Relaxed structures from a DFT study of Sb on La's site in LaAlO3 (R-3c)

They can include metastable forms and reference structures, such as a clean host or a free molecule. Learned potentials proposed many of the starting structures, and made any amorphous part.

A periodic cell (Al16La15O48Sb, charge +2), relaxed in r2SCAN:
80
Lattice="-5.3688 3.0997 8.7405 -5.3688 -3.0997 -8.7405 0 -6.1993 8.7405" pbc="T T T"
Sb -5.372 -3.102 -4.842
O -5.062 -4.54 -3.355
O -6.768 -2.64 -3.351
O -4.27 -2.117 -3.36
Al -5.369 -3.102 -2.025
La -5.353 -6.255 -1.071
O -6.589 -4.091 -1.073
O -3.901 -3.664 -1.078
O -5.61 -1.555 -1.07
La -8.103 -1.545 -1.072
La -2.641 -1.509 -1.071
Al -8.043 -4.675 0.021
Al -2.671 -4.631 0.019
Al -5.392 -0.002 0.021
O -5.139 -7.686 0.929
O -9.454 -0.999 0.934
O -1.508 -0.606 0.933
O -4.124 -5.225 1.067
O -7.834 -3.114 1.068
La -5.368 -3.104 1.136
O -4.147 -0.959 1.071
O -6.824 -5.643 1.208
O -2.435 -3.088 1.204
O -6.838 -0.572 1.209
Al -5.293 -6.262 2.15
Al -8.145 -1.584 2.152
Al -2.666 -1.456 2.151
O -3.846 -6.751 3.213
La -2.699 -4.663 3.247
La -8.057 -4.638 3.246
O -9.29 -2.595 3.219
O -2.967 0.035 3.222
O -6.324 -7.561 3.293
O -5.549 -4.707 3.312
O -3.889 -2.462 3.308
O -6.666 -2.148 3.306
O -1.026 -1.702 3.293
O -8.751 -0.046 3.297
La -5.351 -0.003 3.253
Al -2.712 -7.687 4.349
Al -10.669 -3.111 4.351
Al -5.368 -3.102 4.381
Al -2.725 1.491 4.352
O -7.799 -6.257 5.38
O -1.421 -3.618 5.381
O -6.892 0.58 5.385
O -2.53 -6.191 5.454
La -5.367 -6.087 5.515
O -9.469 -4.014 5.459
O -4.089 -3.976 5.481
O -6.766 -3.774 5.477
La -7.956 -1.619 5.513
O -5.253 -1.552 5.473
La -2.788 -1.6 5.51
O -4.109 0.909 5.462
Al -8.045 -4.673 6.544
Al -2.672 -4.634 6.545
Al -5.39 -0.001 6.544
O -9.308 -5.606 7.559
O -3.954 -5.573 7.636
O -1.233 -5.263 7.558
O -8.213 -3.097 7.639
O -3.939 -0.645 7.637
O -5.562 1.555 7.564
O -6.643 -5.299 7.659
La -5.364 -3.102 7.698
O -2.83 -3.11 7.661
O -6.633 -0.906 7.657
La -8.074 -4.652 9.802
La -2.676 -4.675 9.803
O -5.179 -4.644 9.816
O -6.801 -2.494 9.818
O -4.127 -2.163 9.819
La -5.35 0.018 9.799
Al -5.368 -3.102 10.905
O -6.623 -4.098 11.998
O -3.881 -3.695 11.998
O -5.605 -1.521 12
La -5.37 -3.103 14.211
Al -5.368 -3.1 17.471

A periodic cell (Al16La15O48Sb), relaxed in r2SCAN:
80
Lattice="-5.3688 3.0997 8.7405 -5.3688 -3.0997 -8.7405 0 -6.1993 8.7405" pbc="T T T"
Sb -5.878 -3.113 -5.477
O -6.675 -2.509 -3.44
O -5.133 -4.717 -3.185
O -3.961 -2.222 -3.155
Al -5.333 -3.122 -2.202
O -6.718 -3.971 -1.175
La -5.348 -6.198 -1.091
La -2.679 -1.56 -1.122
La -8.048 -1.543 -1.071
O -5.564 -1.545 -1.144
O -4.018 -3.737 -0.975
Al -8.051 -4.649 0.001
Al -5.365 -0.006 -0.016
O -5.128 -7.677 0.991
O -6.714 -5.527 1.033
O -9.334 -0.872 0.973
O -4.002 -0.892 1.001
O -7.884 -3.101 1.082
La -5.392 -3.111 1.083
O -2.409 -3.075 1.099
O -6.673 -0.704 1.143
O -4.015 -5.258 1.188
O -1.301 -0.579 1.265
Al -5.331 -6.221 2.169
Al -2.719 -1.585 2.162
Al -8.062 -1.528 2.199
O -6.674 -7.205 3.148
O -9.336 -2.48 3.218
O -4.001 -2.462 3.191
O -3.963 -6.823 3.331
O -5.57 -4.705 3.311
La -2.68 -4.689 3.273
La -8.046 -4.621 3.277
O -6.675 -2.259 3.32
O -8.027 -0.005 3.28
La -5.428 -0.001 3.274
O -2.777 -0.009 3.281
O -1.3 -2.097 3.396
Al -10.701 -3.082 4.384
Al -5.365 -3.115 4.368
Al -8.063 1.525 4.35
O -7.783 -6.213 5.438
La -5.311 -6.228 5.442
O -9.387 -4.035 5.37
O -4.026 -3.979 5.391
La -8.061 -1.521 5.416
O -5.171 -1.531 5.431
O -6.672 0.708 5.409
O -2.51 -6.194 5.459
O -1.346 -3.767 5.52
O -6.71 -3.74 5.55
La -2.707 -1.593 5.512
O -4.001 0.898 5.556
Al -8.041 -4.656 6.549
Al -2.683 -4.657 6.548
Al -5.366 0.001 6.563
O -9.388 -5.575 7.52
O -6.716 -0.906 7.544
O -4.027 -5.532 7.569
La -5.407 -3.103 7.641
O -2.862 -3.107 7.649
O -6.713 -5.307 7.735
O -1.345 -5.338 7.723
O -8.255 -3.109 7.653
O -4.028 -0.683 7.715
O -5.568 1.53 7.708
Al -10.701 -6.179 8.75
Al -8.041 -1.548 8.74
O -6.707 -2.45 9.743
O -5.174 -4.661 9.843
La -2.708 -4.611 9.776
La -5.308 0.011 9.841
La -8.059 -4.685 9.869
O -4.021 -2.223 9.906
Al -5.365 -3.09 10.921
O -6.677 -3.952 11.96
O -5.567 -1.507 11.99
O -4.004 -3.754 12.095
Al -2.714 -4.621 13.129
La -5.39 -3.1 14.203

A periodic cell (Al16La15O48Sb, charge +1, atomic moments summing to 0.9 μB), relaxed in r2SCAN:
80
Lattice="-5.3688 3.0997 8.7405 -5.3688 -3.0997 -8.7405 0 -6.1993 8.7405" pbc="T T T"
Al -5.368 -3.1 -8.723
Sb -5.369 -3.103 -4.93
O -5.113 -4.542 -3.386
O -6.75 -2.597 -3.377
O -4.245 -2.152 -3.388
Al -5.368 -3.101 -2.077
La -5.356 -6.249 -1.062
O -6.603 -4.071 -1.103
O -3.91 -3.687 -1.108
O -5.586 -1.551 -1.101
La -8.099 -1.539 -1.062
La -2.643 -1.515 -1.064
Al -8.049 -4.663 0.014
Al -2.676 -4.644 0.012
Al -5.378 0 0.013
O -5.198 -7.688 0.975
O -9.432 -0.947 0.986
O -1.477 -0.651 0.982
O -4.132 -5.242 1.068
O -7.851 -3.095 1.065
La -5.372 -3.103 1.128
O -4.127 -0.955 1.073
O -6.824 -5.589 1.169
O -2.481 -3.112 1.161
O -6.795 -0.596 1.165
Al -5.336 -6.24 2.176
Al -8.102 -1.558 2.179
Al -2.664 -1.504 2.177
O -3.866 -6.776 3.219
O -9.298 -2.563 3.23
O -2.934 0.026 3.234
O -6.479 -7.302 3.321
O -5.533 -4.679 3.304
La -2.705 -4.669 3.256
La -8.053 -4.625 3.255
O -3.918 -2.468 3.298
O -6.644 -2.176 3.295
O -1.172 -1.963 3.32
O -8.442 -0.043 3.326
La -5.345 -0.01 3.258
Al -2.693 -7.723 4.345
Al -10.709 -3.109 4.346
Al -2.704 1.527 4.347
Al -5.368 -3.103 4.379
O -7.843 -6.238 5.442
O -2.541 -6.199 5.449
O -1.414 -3.668 5.445
La -5.371 -6.112 5.491
O -9.473 -4 5.456
O -4.096 -3.985 5.48
O -6.775 -3.762 5.474
La -7.972 -1.597 5.491
La -2.765 -1.603 5.488
O -5.239 -1.549 5.467
O -6.852 0.614 5.45
O -4.097 0.905 5.456
Al -8.051 -4.659 6.554
Al -2.68 -4.646 6.554
Al -5.376 -0.002 6.554
O -9.322 -5.573 7.596
O -3.954 -5.577 7.637
O -1.253 -5.295 7.592
O -8.217 -3.093 7.639
O -3.933 -0.645 7.633
O -5.526 1.55 7.604
O -6.643 -5.292 7.666
La -5.366 -3.1 7.702
O -2.832 -3.117 7.673
O -6.625 -0.908 7.666
La -8.102 -4.674 9.833
La -2.647 -4.684 9.837
O -5.166 -4.647 9.83
O -6.813 -2.503 9.835
O -4.13 -2.149 9.833
La -5.359 0.045 9.834
Al -5.369 -3.101 10.917
O -6.607 -4.082 12.012
O -3.901 -3.69 12.009
O -5.596 -1.541 12.014
La -5.371 -3.105 14.208

A periodic cell (Al16La15O48Sb, charge +1, atomic moments summing to 0.8 μB), relaxed in r2SCAN:
80
Lattice="-5.3688 3.0997 8.7405 -5.3688 -3.0997 -8.7405 0 -6.1993 8.7405" pbc="T T T"
Sb -5.754 -3.189 -5.855
O -5.295 -4.694 -3.206
O -4.062 -2.205 -3.238
O -6.831 -2.4 -3.132
Al -5.35 -3.117 -2.208
La -5.344 -6.177 -1.105
O -3.902 -3.814 -1.137
La -8.007 -1.6 -1.111
La -2.698 -1.572 -1.125
O -6.599 -3.99 -0.994
O -5.406 -1.599 -1.024
Al -8.054 -4.652 0.01
Al -5.381 -0.015 0.004
O -5.282 -7.672 0.968
O -8.106 -3.024 1.033
O -2.536 -3.017 1.047
O -6.889 -0.663 1.018
O -4.129 -5.246 1.088
La -5.392 -3.116 1.071
O -4.164 -0.852 1.221
O -1.445 -0.488 1.173
O -6.833 -5.468 1.253
O -9.648 -0.74 1.441
Al -5.324 -6.223 2.175
Al -2.77 -1.587 2.192
Al -8.046 -1.553 2.26
O -3.851 -6.932 3.148
O -6.532 -2.344 3.119
O -6.524 -7.355 3.232
O -1.087 -2.079 3.16
La -2.687 -4.733 3.293
La -8.032 -4.619 3.318
O -3.856 -2.544 3.339
La -5.396 -0.005 3.302
O -5.444 -4.807 3.423
O -9.186 -2.494 3.426
O -7.9 -0.074 3.398
O -2.705 -0.101 3.38
Al -10.682 -3.086 4.405
Al -5.361 -3.128 4.386
Al -8.062 1.513 4.372
Al -2.68 1.511 4.401
O -7.899 -6.165 5.344
O -2.658 -6.155 5.394
O -6.838 -3.691 5.445
O -1.475 -3.744 5.351
O -5.305 -1.486 5.365
La -5.327 -6.268 5.48
La -2.673 -1.578 5.501
La -8.075 -1.505 5.48
O -4.129 0.932 5.453
O -9.522 -4.019 5.593
O -4.155 -3.927 5.607
O -6.783 0.777 5.627
Al -2.679 -4.659 6.544
Al -8.03 -4.671 6.561
Al -5.357 -0.009 6.573
O -6.567 -5.376 7.53
O -1.207 -5.406 7.509
O -3.912 -0.763 7.537
La -5.393 -3.123 7.624
O -9.224 -5.65 7.711
O -3.894 -5.566 7.718
O -8.127 -3.176 7.744
O -2.677 -3.153 7.707
O -6.59 -0.942 7.687
O -5.399 1.47 7.84
Al -10.718 -6.162 8.682
Al -8.041 -1.558 8.756
O -5.336 -4.634 9.795
La -2.771 -4.56 9.784
O -4.128 -2.25 9.77
La -5.342 -0.083 9.823
La -8.039 -4.662 9.857
O -6.816 -2.389 9.938
Al -5.366 -3.106 10.931
O -3.87 -3.827 11.92
O -5.419 -1.541 12.037
O -6.56 -3.979 12.099
La -5.381 -3.109 14.183

A periodic cell (Al16La15O48Sb), relaxed in r2SCAN:
80
Lattice="-5.3688 3.0997 8.7405 -5.3688 -3.0997 -8.7405 0 -6.1993 8.7405" pbc="T T T"
Sb -5.764 -3.364 -5.518
Al -2.718 -1.57 -4.385
O -5.472 -4.515 -3.48
O -4.051 -2.178 -3.21
O -6.796 -2.201 -3.095
Al -5.372 -3.088 -2.212
O -3.972 -3.985 -1.261
La -5.361 -6.195 -1.073
O -6.646 -3.993 -1.095
La -2.696 -1.553 -1.141
La -8.055 -1.537 -1.068
O -5.314 -1.661 -0.935
Al -10.721 0.003 0.014
Al -5.375 -0.004 -0.001
O -5.347 -7.63 0.922
O -2.713 -2.988 0.935
O -8.078 -3.043 0.984
O -4.117 -5.269 1.083
La -5.406 -3.121 1.089
O -6.797 -0.673 1.057
O -6.79 -5.395 1.211
O -9.459 -0.782 1.179
O -1.391 -0.602 1.183
O -4.101 -0.684 1.275
Al -2.746 -1.595 2.15
Al -5.361 -6.238 2.196
Al -8.074 -1.543 2.197
O -6.609 -2.378 3.132
O -1.177 -2.289 3.088
O -3.884 -6.915 3.154
O -6.648 -7.108 3.275
La -2.706 -4.705 3.289
La -8.032 -4.646 3.265
O -9.272 -2.489 3.315
O -3.91 -2.466 3.307
La -5.421 0.011 3.286
O -5.375 -4.742 3.401
O -7.933 -0.075 3.378
O -2.518 -0.143 3.456
Al -8.052 -7.726 4.389
Al -10.718 -3.117 4.376
Al -5.38 -3.111 4.375
O -8.119 -6.084 5.304
O -5.384 -1.47 5.34
La -5.364 -6.246 5.43
O -2.697 -6.119 5.366
O -1.442 -3.751 5.414
O -6.824 -3.729 5.449
La -8.082 -1.52 5.422
O -4.095 0.875 5.442
La -2.725 -1.592 5.535
O -9.501 -3.787 5.638
O -4.124 -3.833 5.607
O -6.776 0.825 5.585
Al -8.06 -4.652 6.558
Al -2.695 -4.661 6.557
Al -5.385 -0.008 6.55
O -6.623 -5.515 7.469
O -1.274 -5.483 7.537
O -3.973 -0.825 7.54
O -9.317 -5.574 7.644
La -5.424 -3.142 7.644
O -6.647 -0.917 7.648
O -3.942 -5.547 7.683
O -2.663 -3.178 7.745
O -8.022 -3.229 7.814
O -5.391 1.455 7.775
Al -8.061 -1.564 8.733
Al -2.686 -1.56 8.742
O -5.438 -4.566 9.702
La -2.69 -4.615 9.821
O -4.104 -2.236 9.815
La -5.34 -0.038 9.788
La -8.101 -4.691 9.882
O -6.794 -2.241 9.983
Al -5.382 -3.11 10.922
O -3.954 -3.992 11.865
O -6.619 -3.977 12.052
O -5.327 -1.64 12.144
La -5.388 -3.117 14.215

A periodic cell (Al40La39O120Sb, charge +2), relaxed in r2SCAN:
200
Lattice="-2.6844 -4.6495 13.1107 8.0532 7.7492 8.7405 -13.4219 1.5498 4.3702" pbc="T T T"
O -2.99 0.035 3.243
O -0.956 1.733 3.301
O 1.52 2.582 3.255
Sb -0.001 0.003 3.892
Al -13.42 1.548 4.381
Al -2.726 1.497 4.362
Al -8.061 1.561 4.394
O -1.397 0.459 5.375
O 1.089 0.984 5.378
O -2.423 3.045 5.409
O -6.796 0.654 5.485
O -4.092 0.928 5.492
La -5.377 3.111 5.46
O 2.856 3.073 5.515
La 0.008 3.218 5.505
O -9.514 0.992 5.578
Al -5.376 0.003 6.567
Al -2.678 4.651 6.557
Al 2.695 4.662 6.575
Al -0.003 0.002 6.699
O -1.248 -0.954 7.638
O -3.946 -0.647 7.638
La -7.993 1.54 7.647
O -0.211 1.554 7.647
O -9.332 3.619 7.623
O -3.941 3.716 7.623
O -6.637 4.003 7.646
La 5.385 6.214 7.644
O -6.649 -0.902 7.656
O -9.366 -0.544 7.702
O -11.452 1.516 7.669
O -5.512 1.544 7.667
La -2.729 1.566 7.706
O 1.415 3.736 7.65
O -1.268 4.019 7.651
O 4.107 4.046 7.708
Al -2.69 -1.557 8.745
Al -8.054 -1.545 8.749
Al -5.378 3.102 8.747
Al -10.766 3.165 8.738
Al -0.013 3.106 8.754
O -13.121 0.117 9.744
O 6.55 7.136 9.708
O -1.426 -2.45 9.837
O -4.121 -2.179 9.818
O -2.53 0.015 9.812
O -9.584 2.116 9.775
O -4.12 2.181 9.846
O 1.256 2.178 9.828
O -6.826 2.469 9.824
O -1.437 2.481 9.84
O -5.208 4.646 9.828
La -8.042 4.666 9.841
La -2.685 4.662 9.844
O 0.167 4.656 9.829
La 2.678 4.655 9.84
O -1.42 6.843 9.836
O 3.913 6.786 9.825
La -10.647 -0.069 9.873
O -7.898 -0.01 9.859
La -5.373 -0.013 9.857
La -0.011 -0.002 9.893
O 1.248 7.128 9.852
Al -8.059 1.547 10.925
Al -2.686 1.55 10.94
Al 2.676 1.542 10.933
Al -5.372 6.204 10.916
Al -0.007 6.197 10.933
Al 5.378 6.286 10.907
O -3.932 -3.728 11.972
La -8.036 -1.566 12.044
La -2.686 -1.574 12.018
O -0.156 -1.557 12.03
O -10.899 -1.544 12.021
O -5.521 -1.548 12.025
O -9.308 0.637 12.029
O 1.419 0.634 12.021
O -6.618 0.933 12.018
O -1.248 0.918 12.002
O -11.976 0.952 12.012
O -8.254 3.115 11.977
La -5.37 3.104 12.026
O -2.858 3.092 12.033
La 0 3.103 12.025
O 2.543 3.104 12.014
O -6.643 5.291 12.013
O -1.255 5.264 12.004
O -3.949 5.565 12.019
O 1.447 5.555 12.008
La 2.647 7.746 12.01
O -5.547 7.755 11.971
La -2.7 7.757 12.014
O -3.928 0.61 12.056
La -10.708 3.126 12.071
O 4.212 5.281 12.072
O -0.177 7.737 12.073
Al -10.735 0.003 13.124
Al -5.37 -0.012 13.13
Al -0.004 0.004 13.12
Al -2.678 4.65 13.11
Al 2.686 4.641 13.117
Al -8.038 4.661 13.126
O -2.459 -3.041 14.079
O -4.086 8.301 14.076
La -10.735 -3.096 14.216
O -7.879 -3.106 14.216
La -5.348 -3.135 14.183
O -9.483 -0.921 14.217
O -12.169 -0.626 14.199
O -6.818 -0.62 14.183
O -1.447 -0.584 14.196
La -8.06 1.538 14.196
O -5.196 1.538 14.219
La 2.678 1.541 14.212
O -10.579 1.551 14.207
La -2.689 1.551 14.195
O 0.169 1.555 14.201
O -6.795 3.694 14.16
O -1.42 3.726 14.197
O 3.939 3.739 14.218
O -9.472 4.006 14.201
O -4.106 4.027 14.219
O 1.261 4.011 14.202
La -5.346 6.234 14.173
O -2.464 6.196 14.189
La 0.003 6.199 14.205
O 2.814 6.203 14.208
La 5.264 6.15 14.24
O -4.151 -0.988 14.315
O -7.806 6.192 14.321
Al -13.424 -1.554 15.295
Al -8.034 -1.551 15.295
Al -2.614 -1.598 15.277
Al -5.386 3.124 15.284
Al -0.005 3.101 15.287
Al -2.765 7.713 15.275
O -14.676 -2.487 16.343
O -9.281 -2.472 16.403
O -11.99 -2.202 16.382
O -6.522 -2.136 16.362
O -2.912 -0.077 16.438
La -10.732 -0.003 16.397
O -8.201 -0.005 16.397
La 0.01 0.044 16.378
La -5.396 0.068 16.375
O -6.65 2.212 16.383
O -1.297 2.176 16.37
O -9.331 2.445 16.396
O -3.982 2.475 16.41
O 1.401 2.458 16.396
La -8.098 4.593 16.381
La -2.665 4.616 16.371
La 2.664 4.637 16.409
O 5.204 4.64 16.388
O -5.627 4.72 16.354
O -0.172 4.67 16.377
O -3.904 6.692 16.351
O -6.39 7.609 16.411
Al 2.678 1.541 17.483
Al -8.057 1.55 17.486
Al -2.698 1.555 17.488
Al -5.304 6.193 17.467
La -13.457 -1.545 18.55
O -10.55 -1.529 18.548
O -6.796 5.682 18.51
O -12.167 0.635 18.584
O -6.772 0.625 18.563
O -1.409 0.652 18.569
O -9.465 0.925 18.591
O -4.1 0.917 18.594
O 1.263 0.898 18.582
O -7.876 3.119 18.564
La -5.369 3.092 18.586
O -2.531 3.103 18.575
La -0.004 3.096 18.591
O 2.831 3.093 18.566
O -4.13 5.298 18.602
O 1.26 5.284 18.576
O -1.413 5.54 18.579
Al -10.748 -0.017 19.662
Al -2.685 4.638 19.676
Al 2.687 4.648 19.661
Al -8.063 4.652 19.664
O -9.327 3.718 20.745
O -6.62 4.03 20.719
O -10.923 1.517 20.77
La -8.061 1.55 20.761
O -5.538 1.551 20.755
La -2.686 1.569 20.783
O -0.185 1.562 20.755
O -3.948 3.734 20.759
O 1.422 3.741 20.766
O -1.267 4.016 20.774
La -5.371 6.16 20.809
Al -5.371 3.096 21.847
Al -0.003 3.096 21.859
O -9.475 2.171 22.921
O -6.79 2.468 22.929
O -5.206 4.668 22.906
La -8.064 4.649 22.965

A periodic cell (Al40La39O120Sb), relaxed in r2SCAN:
200
Lattice="-2.6844 -4.6495 13.1107 8.0532 7.7492 8.7405 -13.4219 1.5498 4.3702" pbc="T T T"
O -1.252 2.105 3.212
O -2.722 0 3.278
Sb -0.505 0.002 3.27
O 1.46 2.506 3.287
Al -8.036 1.552 4.371
Al -2.703 1.588 4.39
O -1.338 0.586 5.34
O -6.738 0.644 5.438
O -9.414 0.88 5.46
O -4.053 0.897 5.471
O -7.868 3.097 5.469
La -5.374 3.105 5.478
O -2.456 3.089 5.453
La 0.067 3.074 5.453
O 2.875 3.112 5.465
O 1.359 0.921 5.551
Al 0.043 -0.011 6.539
Al -10.738 0.022 6.568
Al -5.354 0 6.56
Al -2.658 4.649 6.554
Al 2.705 4.65 6.556
O -6.624 -0.915 7.634
O -1.283 -0.883 7.614
O -9.296 -0.67 7.644
O -10.722 1.552 7.648
O -5.505 1.55 7.643
O -0.188 1.557 7.618
O -3.927 3.727 7.63
O 1.436 3.73 7.638
La 5.382 6.199 7.612
O -3.95 -0.644 7.666
La -8.069 1.55 7.653
La -2.676 1.549 7.682
O -9.292 3.769 7.654
O -6.609 4.014 7.653
O -1.25 4.026 7.66
O 4.125 4.022 7.668
Al -8.039 -1.549 8.74
Al -2.668 -1.544 8.747
Al -10.737 3.082 8.729
Al -5.348 3.1 8.739
Al 0.013 3.098 8.73
O -1.38 -2.444 9.804
La -10.75 0.047 9.777
O -7.867 0.005 9.829
La -5.357 0.004 9.834
O -2.504 0.009 9.829
La 0.019 -0.003 9.83
O -9.418 2.219 9.837
O -4.074 2.189 9.82
O 1.285 2.181 9.814
O -6.749 2.465 9.849
O -1.398 2.466 9.838
La -8.044 4.634 9.828
O 0.19 4.646 9.834
La 2.683 4.638 9.822
O -5.173 4.658 9.826
La -2.664 4.658 9.834
O -1.39 6.835 9.818
O 3.993 6.854 9.828
O 1.301 7.109 9.843
O -4.071 -2.19 9.857
O -13.212 -0.058 9.916
O 6.715 7.176 9.959
Al -5.354 -3.098 10.922
Al -8.032 1.555 10.925
Al -2.667 1.554 10.931
Al -5.352 6.205 10.934
Al 0.021 6.197 10.921
Al 5.347 6.165 10.906
O -3.966 -3.759 12.048
La -2.658 -1.55 12.024
La -13.396 -1.539 12.019
O -10.892 -1.548 12.02
La -8.062 -1.535 11.999
O -5.522 -1.55 12.022
O -0.156 -1.549 12.023
O -9.31 0.646 12.007
O -3.938 0.64 12.011
O 1.433 0.633 12.005
O -6.624 0.911 12.028
O -1.252 0.917 12.024
La -10.707 3.091 12.008
O -8.192 3.101 12.032
La -5.355 3.109 12.021
O -2.831 3.105 12.018
La 0.014 3.096 12.023
O 2.53 3.102 12.018
O -6.614 5.279 12.007
O -1.245 5.29 12.01
O 4.121 5.294 12.01
O -3.934 5.572 12.029
O 1.443 5.567 12.021
La -2.653 7.762 12.025
O -0.116 7.752 12.005
La 2.663 7.751 12.019
O -12.009 0.922 12.073
O -5.556 7.75 12.052
Al -10.721 0.005 13.111
Al -5.352 0.011 13.109
Al 0.017 -0.002 13.114
Al 2.695 4.65 13.111
Al -8.021 4.657 13.116
Al -2.664 4.653 13.111
La -5.38 -3.049 14.146
O -2.47 -3.033 14.12
O -4.009 8.388 14.115
La -10.722 -3.095 14.195
O -7.873 -3.1 14.205
O -9.447 -0.912 14.188
O -4.09 -0.902 14.205
O -12.122 -0.635 14.232
O -6.763 -0.642 14.214
O -1.401 -0.596 14.224
La 2.7 1.545 14.205
O -10.537 1.554 14.211
La -8.036 1.551 14.199
O -5.194 1.556 14.208
La -2.669 1.553 14.207
O 0.197 1.56 14.191
O -6.772 3.735 14.201
O -1.397 3.735 14.196
O 3.971 3.739 14.194
O -9.444 4.036 14.226
O -4.086 4.019 14.209
O 1.286 4.022 14.215
O -7.823 6.222 14.207
La -5.298 6.229 14.21
O -2.502 6.193 14.204
La 0.001 6.211 14.214
O 2.872 6.201 14.201
La 5.364 6.157 14.258
Al -2.646 -1.561 15.285
Al -13.403 -1.547 15.301
Al -8.041 -1.544 15.295
Al -10.72 3.1 15.294
Al -5.354 3.117 15.294
Al 0.018 3.095 15.293
O -14.694 -2.466 16.331
O -9.305 -2.455 16.38
O -11.996 -2.194 16.405
O -6.62 -2.196 16.397
La -10.735 -0.004 16.394
O -8.2 0.003 16.385
La -5.358 0.034 16.384
O -2.87 -0.028 16.409
La 0.031 -0.008 16.386
O -6.621 2.197 16.389
O -1.257 2.165 16.369
O -9.303 2.469 16.403
O -3.943 2.468 16.398
O 1.435 2.459 16.394
La -8.039 4.622 16.395
O -0.14 4.631 16.401
La 2.687 4.647 16.393
O -5.542 4.682 16.375
La -2.657 4.657 16.39
O 5.218 4.655 16.386
O -3.909 6.801 16.382
O -6.617 7.196 16.448
Al -16.062 -3.079 17.496
Al -8.038 1.544 17.485
Al -2.671 1.543 17.483
Al 2.707 1.553 17.478
Al -5.329 6.217 17.494
La -13.431 -1.59 18.629
O -12.135 0.638 18.567
O -6.766 0.619 18.561
O -1.399 0.634 18.567
O -9.45 0.905 18.579
O -4.09 0.931 18.589
O 1.294 0.923 18.591
O -7.873 3.092 18.581
La -5.35 3.109 18.579
O -2.488 3.095 18.572
La 0.012 3.102 18.569
O 2.867 3.105 18.569
O -4.083 5.258 18.558
O 1.291 5.295 18.563
O -6.776 5.556 18.57
O -1.398 5.569 18.586
Al -10.723 0.003 19.668
Al -8.035 4.643 19.671
Al -2.668 4.655 19.661
O -3.934 3.731 20.747
O 1.422 3.739 20.742
La -2.667 1.55 20.752
O -0.145 1.547 20.765
O -10.87 1.559 20.757
La -8.037 1.552 20.767
O -5.53 1.551 20.766
O -9.302 3.742 20.753
O -6.618 4.02 20.768
O -1.255 4.016 20.768
Al 0.015 3.103 21.846
Al -5.351 3.105 21.854
O -9.451 2.194 22.944
La -8.029 4.659 22.949
O -5.171 4.656 22.937
O -6.77 2.483 22.967
